Relaxed structures from a DFT study of Cu on Be's site in BeO (P63mc)

They can include metastable forms and reference structures, such as a clean host or a free molecule. Learned potentials proposed many of the starting structures, and made any amorphous part.

A periodic cell (Be111CuO112, charge -1), relaxed in r2SCAN:
224
Lattice="-1.3454 11.6517 -4.3705 -9.4179 6.991 4.3705 9.4179 -2.3303 8.741" pbc="T T T"
O -1.345 8.547 -2.722
O -2.696 10.873 -2.714
O 0.007 10.872 -2.714
O -4.04 13.201 -2.714
Be -1.345 10.11 -2.192
Be -2.693 12.427 -2.139
O 0 3.376 -0.635
O -1.373 5.49 -0.536
O -2.697 7.783 -0.536
O 0.001 7.781 -0.536
O -4.041 10.096 -0.534
O -1.345 10.103 -0.53
O 1.351 10.096 -0.533
O -5.386 12.425 -0.534
O -2.722 12.41 -0.477
O -6.717 14.746 -0.536
Be -1.338 3.913 -0.013
Be -2.699 6.232 -0.001
Be 0.001 6.223 -0.008
Be -4.04 8.549 -0.003
Be 1.35 8.548 -0.003
Be -1.345 8.552 -0.004
Be -5.382 10.875 -0.002
Be -2.696 10.869 0.014
Be 0.006 10.869 0.014
Be -6.725 13.2 -0.002
Be -4.043 13.203 0.014
Be -8.062 15.519 -0.001
Cu 0.003 1.552 0.054
O -4.034 3.883 1.649
O 0.002 6.218 1.649
O -4.03 8.547 1.647
O -1.343 8.545 1.65
O -6.705 8.555 1.62
O -8.052 10.889 1.619
O -5.375 10.879 1.648
O 2.684 10.878 1.647
O -9.418 13.206 1.649
O -6.722 13.21 1.647
O -5.381 15.537 1.648
O -1.343 3.891 1.657
O 1.345 3.89 1.657
O -5.381 6.214 1.65
O -2.694 6.221 1.653
O 2.697 6.219 1.654
O 1.348 8.545 1.65
O 4.038 8.547 1.651
O -2.69 10.868 1.663
O -0.001 10.868 1.663
O -4.041 13.209 1.662
O -1.345 13.204 1.656
O -8.069 15.53 1.653
O 0.001 1.553 1.965
Be 1.349 0.774 2.231
Be -2.679 3.101 2.179
Be 0 3.111 2.232
Be 2.681 3.1 2.179
Be -4.034 5.436 2.183
Be -1.345 5.437 2.181
Be 1.347 5.436 2.182
Be 4.035 5.432 2.183
Be -5.376 7.771 2.187
Be -2.688 7.77 2.184
Be 0.002 7.768 2.181
Be 2.694 7.77 2.186
Be -6.728 10.098 2.176
Be -4.037 10.098 2.188
Be -1.345 10.096 2.19
Be 1.345 10.098 2.187
Be 4.033 10.104 2.187
Be -8.067 12.432 2.188
Be -5.383 12.429 2.188
Be -2.69 12.429 2.183
Be 0 12.429 2.184
Be -9.418 14.761 2.183
Be -6.724 14.76 2.185
Be -4.039 14.761 2.188
Be -8.073 17.089 2.181
O -7.838 7.632 3.734
O 6.495 9.964 3.735
O 4.044 0.776 3.837
O -2.686 3.105 3.84
O 2.687 3.102 3.84
O 5.382 3.106 3.834
O -6.696 5.387 3.834
O -4.025 5.432 3.834
O -1.344 5.444 3.837
O 1.347 5.442 3.837
O 4.029 5.422 3.835
O 5.353 7.718 3.833
O -5.323 7.767 3.835
O -2.674 7.77 3.835
O 0.003 7.768 3.833
O 2.684 7.764 3.835
O -6.723 10.1 3.825
O -4.032 10.102 3.837
O -1.347 10.098 3.839
O 1.332 10.098 3.837
O 3.98 10.098 3.834
O -5.377 12.431 3.838
O -2.689 12.429 3.836
O 0 12.429 3.836
O -8.043 12.481 3.836
O -6.716 14.773 3.836
O -4.038 14.759 3.833
O 1.377 0.758 3.893
O 0.001 3.142 3.893
Be 4.038 -0.776 4.368
Be 2.699 1.549 4.384
Be 0 1.553 4.359
Be 5.385 1.553 4.367
Be -4.03 3.88 4.366
Be -1.347 3.892 4.383
Be 1.348 3.891 4.384
Be 4.032 3.876 4.367
Be -8.045 6.205 4.357
Be -5.375 6.21 4.361
Be -2.686 6.216 4.366
Be 0.002 6.215 4.367
Be 2.691 6.213 4.366
Be 5.374 6.198 4.368
Be -6.707 8.525 4.357
Be -4.019 8.546 4.369
Be -1.338 8.545 4.369
Be 1.345 8.545 4.367
Be 4.033 8.543 4.361
Be 6.702 8.536 4.357
Be -8.079 10.902 4.357
Be -5.388 10.872 4.366
Be -2.692 10.877 4.369
Be -0.004 10.876 4.369
Be 2.676 10.875 4.371
Be 5.363 10.857 4.357
Be -6.716 13.222 4.372
Be -4.035 13.205 4.369
Be -1.344 13.207 4.367
Be -5.376 15.543 4.371
O 6.707 -0.764 5.991
O 2.697 1.556 6.033
O 5.378 1.558 6.017
O -1.351 3.89 6.031
O 1.353 3.889 6.032
O 4.037 3.883 6.019
O 6.722 3.89 6.015
O -5.378 6.214 6.018
O -2.689 6.217 6.017
O 0.002 6.215 6.019
O 2.692 6.214 6.018
O 5.379 6.209 6.02
O -6.722 8.539 6.027
O -4.03 8.547 6.02
O -1.342 8.546 6.018
O 1.345 8.545 6.017
O 4.036 8.544 6.016
O -5.383 10.871 6.019
O -2.692 10.874 6.018
O -0.001 10.875 6.018
O 2.686 10.874 6.022
O -4.038 13.197 6.017
O -1.345 13.197 6.017
O 1.349 13.197 6.017
O -2.691 15.512 5.991
Be 6.73 0.778 6.547
Be 0.001 3.106 6.549
Be -4.036 5.439 6.549
Be -2.69 7.77 6.55
Be 2.694 7.769 6.547
Be -1.344 14.759 6.547
Be 4.039 0.778 6.559
Be 2.696 3.108 6.559
Be 5.383 3.108 6.554
Be 8.067 3.112 6.557
Be -1.344 5.441 6.558
Be 1.347 5.44 6.558
Be 4.037 5.436 6.553
Be 6.727 5.442 6.553
Be -5.381 7.769 6.552
Be 0.002 7.767 6.554
Be 5.383 7.768 6.551
Be -4.038 10.098 6.553
Be -1.345 10.1 6.551
Be 1.344 10.099 6.553
Be 4.038 10.099 6.552
Be -2.691 12.427 6.554
Be 0.001 12.428 6.554
Be 2.695 12.426 6.554
Be -4.034 14.752 6.557
O 4.034 0.779 8.208
O 6.725 0.78 8.196
O 0.001 3.104 8.193
O 2.694 3.107 8.203
O 5.377 3.111 8.206
O -4.035 5.44 8.197
O -1.344 5.44 8.202
O 1.346 5.44 8.203
O 4.037 5.435 8.2
O -2.691 7.771 8.191
O 0.002 7.769 8.2
O 2.694 7.77 8.19
O -1.345 10.1 8.197
O 1.344 10.1 8.199
O -2.69 12.422 8.204
O 0.001 12.422 8.205
O -1.345 14.754 8.196
Be 2.692 1.555 8.74
Be 5.389 1.552 8.736
Be -1.343 3.88 8.732
Be 1.345 3.879 8.732
Be 4.035 3.884 8.742
Be -2.693 6.22 8.732
Be 2.696 6.219 8.732
Be -1.349 8.547 8.732
Be 1.352 8.547 8.731
Be -2.69 10.875 8.738
Be -0.001 10.873 8.74
Be -1.344 13.211 8.735
Be 0.001 6.216 8.754
O 1.348 3.86 10.361
O 0.001 6.215 10.396
O -1.364 8.559 10.361
Be 2.691 3.099 10.928
Be -1.375 5.42 10.916
Be 1.377 5.42 10.916
Be 0.001 7.804 10.916

A periodic cell (Be111CuO112, charge +1, atomic moments summing to 1.9 μB), relaxed in r2SCAN:
224
Lattice="-1.3454 11.6517 -4.3705 -9.4179 6.991 4.3705 9.4179 -2.3303 8.741" pbc="T T T"
O -1.346 8.549 -2.725
O -2.699 10.873 -2.724
O 0.007 10.873 -2.724
O -4.053 13.203 -2.719
Be -1.346 10.093 -2.182
Be -2.743 12.405 -2.157
O -0.001 3.266 -0.574
O -1.355 5.453 -0.538
O -2.69 7.773 -0.539
O -0.001 7.771 -0.538
O -4.037 10.098 -0.538
O -1.346 10.101 -0.539
O 1.344 10.098 -0.539
O -5.382 12.424 -0.534
O -2.695 12.424 -0.531
O -6.719 14.748 -0.536
Cu 0 1.471 -0.131
Be -1.401 3.931 0.015
Be -2.702 6.229 0
Be -0.001 6.227 0
Be -4.033 8.546 -0.004
Be -1.345 8.546 -0.001
Be 1.345 8.546 0
Be -5.379 10.874 -0.001
Be -2.692 10.867 0.006
Be 0 10.867 0.006
Be 2.687 10.875 -0.002
Be -6.725 13.2 -0.002
Be -4.043 13.205 0.007
Be -1.346 13.203 0.008
Be -8.059 15.512 -0.001
Be -5.376 15.531 -0.001
Be -9.363 17.797 0.012
O -4.038 3.882 1.648
O -1.348 3.882 1.65
O 1.348 3.882 1.649
O -5.377 6.213 1.649
O -2.688 6.215 1.649
O 0 6.212 1.649
O 2.689 6.213 1.649
O -4.022 8.547 1.645
O -1.341 8.545 1.648
O 1.342 8.543 1.649
O 4.029 8.544 1.65
O -6.7 8.552 1.631
O -8.063 10.879 1.641
O -5.376 10.877 1.65
O -2.688 10.876 1.65
O -0.006 10.875 1.649
O 2.675 10.877 1.646
O -9.419 13.206 1.65
O -6.725 13.205 1.648
O -1.347 13.205 1.648
O -8.07 15.531 1.649
O -5.381 15.533 1.648
O 0 1.547 1.742
O -4.035 13.205 1.651
Be 1.397 0.753 2.213
Be -2.701 3.107 2.193
Be 2.701 3.107 2.193
Be 0 3.152 2.212
Be -4.031 5.436 2.185
Be -1.346 5.447 2.19
Be 1.347 5.447 2.191
Be 4.033 5.433 2.184
Be -5.35 7.766 2.178
Be -2.68 7.77 2.185
Be 0 7.769 2.186
Be 2.682 7.766 2.185
Be -6.712 10.102 2.176
Be -4.028 10.099 2.183
Be -1.346 10.096 2.188
Be 1.333 10.097 2.185
Be 4.003 10.096 2.179
Be -8.067 12.441 2.177
Be -5.378 12.43 2.184
Be -2.69 12.428 2.187
Be -0.003 12.427 2.187
Be -9.417 14.76 2.183
Be -6.723 14.757 2.184
Be -4.038 14.757 2.184
Be -8.058 17.079 2.188
O 1.35 0.773 3.839
O 4.037 0.776 3.835
O -2.686 3.102 3.837
O 0 3.108 3.841
O 2.687 3.102 3.836
O 5.379 3.107 3.835
O -6.698 5.406 3.832
O -4.022 5.43 3.834
O -1.34 5.433 3.836
O 1.342 5.432 3.837
O 4.026 5.427 3.835
O -7.834 7.683 3.785
O 5.352 7.737 3.831
O -5.314 7.765 3.832
O -2.668 7.764 3.836
O 0 7.762 3.836
O 2.676 7.759 3.836
O 6.488 10.014 3.786
O -6.718 10.096 3.835
O -4.028 10.099 3.835
O -1.35 10.096 3.837
O 1.322 10.094 3.836
O 3.968 10.095 3.833
O -8.064 12.445 3.833
O -5.381 12.429 3.835
O -2.691 12.429 3.836
O -0.005 12.429 3.837
O -6.726 14.763 3.834
O -4.04 14.757 3.834
Be 2.697 1.554 4.378
Be 5.379 1.556 4.368
Be -1.349 3.886 4.379
Be 1.35 3.885 4.379
Be 4.033 3.878 4.37
Be -5.352 6.206 4.367
Be -2.68 6.212 4.372
Be 0.001 6.213 4.375
Be 2.684 6.208 4.372
Be 5.366 6.191 4.369
Be -6.612 8.548 4.38
Be -3.995 8.546 4.37
Be -1.335 8.544 4.372
Be 1.335 8.541 4.371
Be 4.006 8.536 4.367
Be 6.671 8.476 4.382
Be -8.019 10.922 4.385
Be -5.363 10.882 4.368
Be -2.688 10.877 4.37
Be -0.012 10.874 4.37
Be 2.649 10.875 4.37
Be 5.266 10.878 4.381
Be -6.715 13.219 4.371
Be -4.035 13.203 4.367
Be -1.347 13.203 4.369
Be 1.339 13.204 4.366
Be -5.384 15.537 4.367
Be -2.696 15.525 4.358
O 6.699 -0.77 6.002
O 2.686 1.554 6.021
O 5.374 1.556 6.02
O -1.346 3.884 6.026
O 1.343 3.884 6.026
O 4.034 3.881 6.019
O 6.724 3.887 6.017
O -5.377 6.213 6.017
O -2.687 6.212 6.025
O 0 6.212 6.029
O 2.688 6.211 6.025
O 5.378 6.211 6.018
O -6.712 8.543 6.021
O -4.027 8.546 6.021
O -1.341 8.543 6.026
O 1.341 8.542 6.025
O 4.031 8.543 6.017
O -5.382 10.872 6.017
O -2.691 10.876 6.021
O -0.005 10.877 6.022
O 2.68 10.873 6.022
O -4.042 13.199 6.018
O -1.347 13.208 6.024
O 1.347 13.2 6.017
O -2.701 15.523 6.012
Be 6.71 0.781 6.546
Be 8.065 3.119 6.547
Be -4.055 14.742 6.547
Be -1.347 14.755 6.546
Be 4.027 0.777 6.554
Be -0.001 3.104 6.556
Be 2.69 3.106 6.555
Be 5.377 3.11 6.553
Be -4.033 5.433 6.551
Be -1.344 5.437 6.557
Be 1.344 5.436 6.558
Be 4.034 5.432 6.552
Be 6.724 5.438 6.552
Be -5.361 7.763 6.561
Be -2.686 7.768 6.553
Be -0.001 7.765 6.557
Be 2.686 7.766 6.551
Be 5.366 7.757 6.558
Be -4.032 10.099 6.556
Be -1.347 10.099 6.553
Be 1.336 10.098 6.554
Be 4.015 10.092 6.561
Be -2.693 12.426 6.553
Be -0.001 12.427 6.553
Be 2.689 12.423 6.555
O 4.027 0.777 8.205
O 6.716 0.774 8.206
O -0.002 3.106 8.207
O 2.692 3.107 8.205
O 5.38 3.109 8.205
O -4.041 5.436 8.2
O -1.344 5.439 8.222
O 1.343 5.439 8.223
O 4.04 5.437 8.201
O -2.694 7.769 8.202
O -0.001 7.759 8.225
O 2.693 7.769 8.201
O -1.347 10.099 8.205
O 1.343 10.097 8.206
O -2.693 12.431 8.205
O -0.001 12.431 8.207
O -1.346 14.785 8.208
Be 5.362 1.561 8.739
Be 1.347 3.873 8.728
Be 4.036 3.885 8.737
Be -2.707 6.219 8.725
Be -0.001 6.208 8.735
Be 2.705 6.219 8.725
Be -1.356 8.549 8.727
Be 1.353 8.548 8.727
Be -2.694 10.875 8.736
Be -0.003 10.874 8.737
Be -1.347 13.198 8.738
O 1.352 3.872 10.382
O -1.356 8.548 10.382
O -0.001 6.203 10.476
Be 2.706 3.091 10.918
Be -1.424 5.408 10.869
Be 1.423 5.408 10.869
Be -0.001 7.816 10.864

A periodic cell (Be111CuO112, charge -3), relaxed in r2SCAN:
224
Lattice="-1.3454 11.6517 -4.3705 -9.4179 6.991 4.3705 9.4179 -2.3303 8.741" pbc="T T T"
O -1.342 8.55 -2.72
O 0.023 10.832 -2.698
O -2.695 10.877 -2.703
O -4.049 13.205 -2.714
Be -1.32 10.128 -2.177
Be -2.736 12.411 -2.095
O -0.053 3.37 -0.662
O -1.379 5.498 -0.533
O -2.691 7.784 -0.537
O 0.003 7.781 -0.527
O -4.048 10.078 -0.53
O -1.35 10.1 -0.515
O 1.362 10.089 -0.516
O -5.4 12.423 -0.528
O -6.705 14.719 -0.529
O -2.802 12.357 -0.43
Cu 0.126 1.49 -0.004
Be -1.354 3.921 -0.012
Be -2.703 6.241 0.006
Be 0.001 6.223 -0.004
Be -4.041 8.541 0.011
Be -1.342 8.56 0.005
Be 1.353 8.556 0.001
Be -5.375 10.874 -0.001
Be -2.702 10.855 0.047
Be 0.01 10.898 0.021
Be -6.726 13.195 0.009
Be -4.052 13.194 0.045
Be -8.05 15.517 0.014
Be -5.371 15.524 -0.001
O -6.66 8.611 1.518
O -5.381 6.208 1.64
O -4.014 8.551 1.643
O -8.056 10.891 1.61
O -5.365 10.891 1.647
Be 1.205 0.863 1.688
O -4.03 3.881 1.655
O -1.352 3.903 1.656
O 1.342 3.901 1.675
O -2.694 6.222 1.657
O 0.003 6.222 1.656
O 2.7 6.222 1.66
O -1.335 8.54 1.657
O 1.358 8.54 1.66
O 4.044 8.552 1.654
O 0.005 10.844 1.699
O -2.686 10.855 1.69
O 2.689 10.879 1.658
O -9.419 13.206 1.655
O -6.726 13.203 1.661
O -4.054 13.216 1.685
O -1.363 13.212 1.725
O -8.061 15.51 1.672
O -5.38 15.535 1.656
Be -0.023 12.445 2.137
Be -2.677 3.102 2.195
Be 2.682 3.08 2.199
Be -4.043 5.442 2.198
Be -1.349 5.447 2.191
Be 1.353 5.439 2.188
Be 4.04 5.43 2.184
Be -2.692 7.775 2.197
Be 0.006 7.771 2.185
Be 2.703 7.773 2.188
Be -6.719 10.093 2.162
Be -4.034 10.087 2.2
Be -1.337 10.095 2.202
Be 1.345 10.101 2.195
Be 4.036 10.11 2.189
Be -8.07 12.424 2.199
Be -5.381 12.426 2.204
Be -2.67 12.44 2.178
Be -9.414 14.769 2.189
Be -6.723 14.757 2.194
Be -4.042 14.761 2.201
Be -8.073 17.104 2.184
O -0.071 1.588 2.322
Be -0.006 3.152 2.263
Be -5.403 7.762 2.253
O -7.467 7.447 3.401
O 4.061 0.774 3.849
O 5.387 3.111 3.837
O -6.643 5.318 3.847
O -3.989 5.4 3.838
O 4.042 5.433 3.836
O -1.339 5.459 3.843
O 1.366 5.468 3.843
O -5.159 7.701 3.818
O 5.375 7.744 3.838
O -2.619 7.777 3.842
O 0.025 7.776 3.838
O 2.699 7.774 3.838
O -6.741 10.119 3.801
O -4.029 10.098 3.847
O 1.343 10.102 3.848
O 3.991 10.107 3.837
O 0.008 12.43 3.845
O -8.06 12.47 3.843
O -6.716 14.762 3.848
O -4.041 14.758 3.846
O -2.673 3.095 3.852
O 2.693 3.117 3.857
O 0.01 3.237 3.934
O -1.341 10.1 3.855
O -5.385 12.422 3.851
O -2.701 12.422 3.855
O 1.401 0.747 4.043
Be 0.031 1.533 3.995
Be -5.373 6.222 4.349
Be -8.121 6.378 4.348
Be 4.035 -0.769 4.369
Be 2.682 1.534 4.385
Be 5.379 1.553 4.368
Be -1.341 3.905 4.406
Be 1.36 3.906 4.406
Be 4.034 3.878 4.369
Be -2.685 6.225 4.365
Be 0.01 6.22 4.367
Be 2.705 6.222 4.367
Be 5.39 6.217 4.363
Be -4.006 8.528 4.379
Be -1.32 8.55 4.376
Be -7.139 8.601 4.411
Be 1.357 8.553 4.369
Be 4.053 8.552 4.359
Be 6.761 8.591 4.367
Be -8.114 10.838 4.369
Be -5.401 10.838 4.37
Be -2.698 10.876 4.374
Be -0.002 10.89 4.368
Be 2.681 10.881 4.376
Be 5.367 10.876 4.362
Be -6.726 13.205 4.376
Be -4.039 13.196 4.373
Be -1.345 13.202 4.35
Be -5.377 15.542 4.373
O 6.71 -0.758 5.989
O 5.385 1.563 6.024
O -1.367 3.902 6.044
O 1.365 3.896 6.046
O 4.05 3.892 6.016
O 6.727 3.895 6.018
O -5.37 6.208 6.031
O -2.685 6.219 6.023
O 0.005 6.22 6.017
O 2.704 6.224 6.014
O 5.391 6.218 6.013
O -1.329 8.547 6.027
O 1.353 8.548 6.015
O -4.004 8.552 6.038
O 4.047 8.552 6.011
O -5.383 10.877 6.027
O -2.69 10.873 6.029
O 0.003 10.874 6.024
O 2.688 10.873 6.026
O -4.036 13.204 6.025
O -1.348 13.19 6.014
O 1.351 13.189 6.02
O -2.694 15.524 5.988
O 2.72 1.569 6.06
O -6.675 8.558 6.057
Be 6.728 0.784 6.549
Be -0.009 3.08 6.531
Be -4.044 5.444 6.55
Be 4.053 5.438 6.543
Be -5.392 7.77 6.54
Be 2.706 7.781 6.539
Be -1.335 14.761 6.525
Be 4.036 0.786 6.564
Be 2.706 3.104 6.558
Be 5.386 3.113 6.556
Be 8.07 3.114 6.559
Be -1.346 5.442 6.561
Be 1.353 5.44 6.551
Be 6.737 5.451 6.554
Be -2.688 7.771 6.553
Be 0.008 7.77 6.553
Be 5.393 7.769 6.559
Be -4.042 10.092 6.552
Be -1.343 10.103 6.552
Be 1.346 10.104 6.555
Be 4.035 10.103 6.561
Be -2.685 12.429 6.553
Be 0.007 12.436 6.556
Be 2.692 12.433 6.563
Be -4.023 14.762 6.565
O 7.863 -1.629 8.103
O 4.04 0.778 8.216
O 6.713 0.792 8.201
O -0.013 3.105 8.185
O 2.707 3.104 8.19
O 5.381 3.114 8.206
O -4.028 5.437 8.206
O -1.342 5.446 8.203
O 1.354 5.446 8.183
O 4.051 5.427 8.174
O -2.684 7.775 8.197
O 0.004 7.772 8.194
O 2.695 7.791 8.165
O -1.348 10.104 8.198
O 1.339 10.104 8.2
O -2.683 12.43 8.204
O 0.003 12.414 8.21
O -1.341 14.759 8.17
Be 2.69 1.557 8.746
Be 5.381 1.559 8.747
Be -1.339 3.88 8.728
Be 1.342 3.856 8.688
Be -2.692 6.223 8.731
Be 0.009 6.216 8.738
Be 2.723 6.236 8.685
Be -1.349 8.552 8.728
Be 1.353 8.551 8.726
Be -2.69 10.883 8.739
Be -0.004 10.877 8.744
Be -1.325 13.233 8.734
Be 4.032 3.886 8.75
O 1.329 3.808 10.27
O 0.014 6.213 10.37
O -1.37 8.563 10.351
Be 1.451 5.39 10.768
Be -1.357 5.432 10.908
Be 0 7.799 10.9
Be 2.684 3.13 10.973

A periodic cell (Be111CuO112, charge -2, atomic moments summing to 0.6 μB), relaxed in r2SCAN:
224
Lattice="-1.3454 11.6517 -4.3705 -9.4179 6.991 4.3705 9.4179 -2.3303 8.741" pbc="T T T"
O -1.345 8.537 -2.716
O 0.025 10.818 -2.682
O -2.702 10.867 -2.692
O -4.061 13.206 -2.708
Be -1.339 10.108 -2.178
Be -2.724 12.425 -2.116
O -0.017 3.338 -0.624
O -1.371 5.484 -0.528
O -2.694 7.779 -0.53
O 0.004 7.775 -0.527
O -4.05 10.084 -0.526
O -1.349 10.096 -0.516
O 1.364 10.083 -0.517
O -5.399 12.425 -0.527
O -6.716 14.738 -0.528
O -2.772 12.381 -0.44
Be -1.339 3.9 -0.003
Be -2.696 6.23 0.006
Be 0.003 6.214 0
Be -4.041 8.544 0.005
Be 1.354 8.544 0.004
Be -1.342 8.551 0.003
Be -5.381 10.875 0.002
Be -2.703 10.859 0.028
Be 0.012 10.883 -0.001
Be -6.73 13.198 0.007
Be -4.054 13.201 0.031
Be -8.062 15.524 0.009
Be -5.379 15.533 0.002
Cu 0.104 1.465 0.087
O -6.68 8.579 1.573
O -8.055 10.887 1.623
O -1.348 13.205 1.64
O -4.04 3.887 1.658
O -1.355 3.911 1.665
O 1.347 3.899 1.675
O -5.384 6.216 1.653
O -2.698 6.228 1.659
O 0.003 6.221 1.659
O 2.702 6.224 1.661
O -4.027 8.546 1.652
O -1.339 8.544 1.658
O 1.353 8.545 1.659
O 4.044 8.55 1.658
O -5.37 10.884 1.651
O -2.69 10.86 1.677
O 0.002 10.865 1.665
O 2.689 10.879 1.654
O -9.419 13.201 1.657
O -6.724 13.202 1.658
O -4.05 13.215 1.676
O -8.061 15.513 1.665
O -5.382 15.536 1.657
Be 1.29 0.802 2.051
O -0.082 1.611 2.171
Be -2.681 3.104 2.189
Be 2.684 3.096 2.187
Be -4.041 5.441 2.193
Be -1.352 5.447 2.188
Be 1.353 5.44 2.189
Be 4.042 5.435 2.187
Be -5.385 7.774 2.206
Be -2.69 7.776 2.192
Be 0.006 7.769 2.186
Be 2.701 7.774 2.191
Be -6.724 10.097 2.173
Be -4.036 10.096 2.196
Be -1.341 10.099 2.191
Be 1.346 10.104 2.187
Be 4.039 10.108 2.194
Be -8.069 12.423 2.202
Be -5.382 12.427 2.199
Be -2.682 12.434 2.169
Be -0.008 12.436 2.16
Be -9.415 14.76 2.19
Be -6.724 14.753 2.194
Be -4.04 14.763 2.196
Be -8.064 17.08 2.194
Be -0.013 3.148 2.262
O -7.681 7.561 3.575
O 6.492 9.996 3.725
O 4.059 0.773 3.848
O -2.687 3.106 3.849
O 2.692 3.111 3.848
O 5.387 3.108 3.838
O -6.687 5.364 3.847
O -4.02 5.431 3.84
O 4.038 5.43 3.839
O -1.348 5.461 3.844
O 1.358 5.461 3.846
O 5.368 7.731 3.842
O -5.289 7.771 3.846
O -2.662 7.778 3.842
O 0.01 7.775 3.838
O 2.695 7.774 3.839
O -6.712 10.109 3.818
O -4.027 10.107 3.845
O -1.342 10.101 3.844
O 1.334 10.102 3.839
O 3.979 10.105 3.839
O -5.373 12.431 3.846
O -2.688 12.431 3.835
O 0.001 12.431 3.831
O -8.048 12.465 3.847
O -6.712 14.764 3.846
O -4.038 14.76 3.839
O 1.393 0.749 3.891
O 0.002 3.207 3.933
Be 0.002 1.554 4.236
Be 4.041 -0.776 4.373
Be 2.689 1.54 4.368
Be 5.387 1.553 4.373
Be -1.351 3.908 4.399
Be 1.356 3.906 4.396
Be 4.035 3.878 4.367
Be -5.387 6.215 4.363
Be -2.69 6.225 4.371
Be 0.005 6.221 4.37
Be 2.701 6.223 4.368
Be 5.387 6.212 4.37
Be -8.102 6.28 4.379
Be -6.75 8.532 4.364
Be -4.014 8.548 4.378
Be -1.332 8.55 4.373
Be 1.352 8.551 4.368
Be 4.05 8.551 4.366
Be 6.753 8.584 4.374
Be -8.091 10.852 4.374
Be -5.387 10.869 4.372
Be -2.69 10.882 4.369
Be -0.002 10.883 4.367
Be 2.677 10.879 4.375
Be 5.367 10.866 4.364
Be -6.719 13.21 4.379
Be -4.031 13.207 4.373
Be -1.343 13.208 4.359
Be -5.373 15.541 4.379
O 6.709 -0.76 5.988
O 2.702 1.557 6.031
O 5.382 1.561 6.025
O -1.359 3.898 6.041
O 1.364 3.896 6.04
O 4.044 3.885 6.017
O 6.725 3.887 6.022
O -5.371 6.21 6.027
O -2.687 6.222 6.023
O 0.004 6.219 6.02
O 2.698 6.22 6.018
O 5.383 6.207 6.023
O -1.335 8.55 6.022
O 1.347 8.549 6.017
O 4.038 8.548 6.021
O -6.676 8.55 6.042
O -4.014 8.55 6.03
O -5.376 10.879 6.026
O -2.688 10.877 6.022
O -0.002 10.877 6.02
O 2.678 10.877 6.027
O -4.032 13.202 6.023
O -1.345 13.191 6.009
O 1.347 13.196 6.019
O -2.687 15.516 5.986
Be 0.001 3.095 6.527
Be 2.699 7.776 6.544
Be -1.339 14.758 6.54
Be 4.038 0.781 6.559
Be 6.733 0.778 6.554
Be 2.702 3.104 6.554
Be 5.385 3.109 6.56
Be 8.07 3.106 6.566
Be -4.037 5.44 6.553
Be -1.344 5.444 6.561
Be 1.352 5.442 6.559
Be 4.044 5.434 6.55
Be 6.731 5.442 6.558
Be -5.374 7.767 6.561
Be -2.685 7.774 6.555
Be 0.006 7.771 6.555
Be 5.386 7.765 6.558
Be -4.036 10.098 6.557
Be -1.344 10.104 6.555
Be 1.341 10.103 6.557
Be 4.03 10.104 6.558
Be -2.685 12.43 6.558
Be 0.002 12.432 6.559
Be 2.69 12.43 6.563
Be -4.021 14.761 6.569
O 4.033 0.781 8.212
O 6.717 0.787 8.203
O -0.004 3.101 8.177
O 2.7 3.104 8.194
O 5.378 3.113 8.212
O -4.03 5.436 8.203
O -1.342 5.443 8.201
O 1.35 5.444 8.195
O 4.043 5.43 8.191
O -2.685 7.772 8.196
O 0.004 7.772 8.197
O 2.694 7.779 8.181
O -1.343 10.099 8.203
O 1.34 10.098 8.203
O -2.686 12.419 8.208
O 0.002 12.414 8.21
O -1.345 14.737 8.181
Be 2.69 1.557 8.741
Be 5.386 1.554 8.745
Be -1.339 3.88 8.73
Be 1.343 3.868 8.709
Be 4.032 3.885 8.746
Be -2.691 6.221 8.735
Be 0.003 6.218 8.749
Be 2.708 6.227 8.712
Be -1.346 8.546 8.739
Be 1.352 8.546 8.736
Be -2.687 10.875 8.743
Be 0 10.874 8.748
Be -1.338 13.215 8.738
O 1.342 3.834 10.315
O 0.008 6.214 10.378
O -1.36 8.557 10.366
Be 1.407 5.406 10.843
Be -1.363 5.427 10.918
Be 0.004 7.786 10.929
Be 2.681 3.11 10.951
